Relaxed structures: AlAsO4

Biaxial strain was applied to AlAsO4 in the (0001) plane. Positive strain is tensile. The atoms and the rest of the lattice relaxed, so that the only stress is the imposed one.

AlAsO4 (P3121), relaxed in HSE06:
{"group": "P3_121", "cell": {"a": 5.107, "c": 11.334}, "sites": [["Al", "3a", 0, 0.4628, "2/3"], ["As", "3b", 0, 0.4619, "1/6"], ["O", "6c", 0.1212, 0.7112, 0.2774], ["O", "6c", 0.1321, 0.7231, 0.783]]}

AlAsO4 (P3121), -0.75% biaxial strain in the (0001) plane, relaxed in HSE06:
{"group": "P3_121", "cell": {"a": 5.071, "c": 11.366}, "sites": [["Al", "3a", 0, 0.4616, "2/3"], ["As", "3b", 0, 0.4603, "1/6"], ["O", "6c", 0.1176, 0.7086, 0.278], ["O", "6c", 0.1278, 0.7202, 0.7839]]}

AlAsO4 (P3121), -0.75% biaxial strain in the (0001) plane, relaxed in PBEsol:
{"group": "P3_121", "cell": {"a": 5.01, "c": 11.336}, "sites": [["Al", "3a", 0, 0.4568, "2/3"], ["As", "3b", 0, 0.4544, "1/6"], ["O", "6c", 0.1031, 0.6991, 0.2821], ["O", "6c", 0.1113, 0.7096, 0.788]]}

AlAsO4 (P3121), -0.75% biaxial strain in the (0001) plane, relaxed in r2SCAN:
{"group": "P3_121", "cell": {"a": 4.997, "c": 11.3}, "sites": [["Al", "3a", 0, 0.4564, "2/3"], ["As", "3b", 0, 0.4541, "1/6"], ["O", "6c", 0.1049, 0.6993, 0.2813], ["O", "6c", 0.1133, 0.7108, 0.7873]]}

AlAsO4 (P3121), +0.75% biaxial strain in the (0001) plane, relaxed in HSE06:
{"group": "P3_121", "cell": {"a": 5.148, "c": 11.301}, "sites": [["Al", "3a", 0, 0.4644, "2/3"], ["As", "3b", 0, 0.4639, "1/6"], ["O", "6c", 0.1254, 0.7143, 0.2767], ["O", "6c", 0.1372, 0.7268, 0.7818]]}

AlAsO4 (P3121), +0.75% biaxial strain in the (0001) plane, relaxed in PBEsol:
{"group": "P3_121", "cell": {"a": 5.085, "c": 11.27}, "sites": [["Al", "3a", 0, 0.4592, "2/3"], ["As", "3b", 0, 0.4578, "1/6"], ["O", "6c", 0.1106, 0.7043, 0.2812], ["O", "6c", 0.1203, 0.7156, 0.7864]]}

AlAsO4 (P3121), +0.75% biaxial strain in the (0001) plane, relaxed in r2SCAN:
{"group": "P3_121", "cell": {"a": 5.072, "c": 11.232}, "sites": [["Al", "3a", 0, 0.4588, "2/3"], ["As", "3b", 0, 0.4574, "1/6"], ["O", "6c", 0.1123, 0.7044, 0.2804], ["O", "6c", 0.1222, 0.7166, 0.7858]]}

AlAsO4 (P3121), +1.5% biaxial strain in the (0001) plane, relaxed in HSE06:
{"group": "P3_121", "cell": {"a": 5.186, "c": 11.268}, "sites": [["Al", "3a", 0, 0.4659, "2/3"], ["As", "3b", 0, 0.4658, "1/6"], ["O", "6c", 0.1294, 0.7173, 0.2759], ["O", "6c", 0.1419, 0.7302, 0.7807]]}

AlAsO4 (P3121), +1.5% biaxial strain in the (0001) plane, relaxed in r2SCAN:
{"group": "P3_121", "cell": {"a": 5.11, "c": 11.198}, "sites": [["Al", "3a", 0, 0.46, "2/3"], ["As", "3b", 0, 0.4591, "1/6"], ["O", "6c", 0.116, 0.707, 0.2799], ["O", "6c", 0.1267, 0.7197, 0.7849]]}

AlAsO4 (P3121), +1.5% biaxial strain in the (0001) plane, other dimensions held, relaxed in HSE06:
{"group": "P3_121", "cell": {"a": 5.186, "c": 11.34}, "sites": [["Al", "3a", 0, 0.4669, "2/3"], ["As", "3b", 0, 0.4668, "1/6"], ["O", "6c", 0.1311, 0.7188, 0.275], ["O", "6c", 0.1435, 0.7314, 0.78]]}

AlAsO4 (P3121), +1.5% biaxial strain in the (0001) plane, other dimensions held, relaxed in PBEsol:
{"group": "P3_121", "cell": {"a": 5.123, "c": 11.303}, "sites": [["Al", "3a", 0, 0.4614, "2/3"], ["As", "3b", 0, 0.4604, "1/6"], ["O", "6c", 0.1158, 0.7082, 0.2799], ["O", "6c", 0.1262, 0.7195, 0.785]]}

AlAsO4 (P3121), +1.5% biaxial strain in the (0001) plane, other dimensions held, relaxed in r2SCAN:
{"group": "P3_121", "cell": {"a": 5.11, "c": 11.266}, "sites": [["Al", "3a", 0, 0.4611, "2/3"], ["As", "3b", 0, 0.46, "1/6"], ["O", "6c", 0.1175, 0.7082, 0.2791], ["O", "6c", 0.128, 0.7205, 0.7844]]}
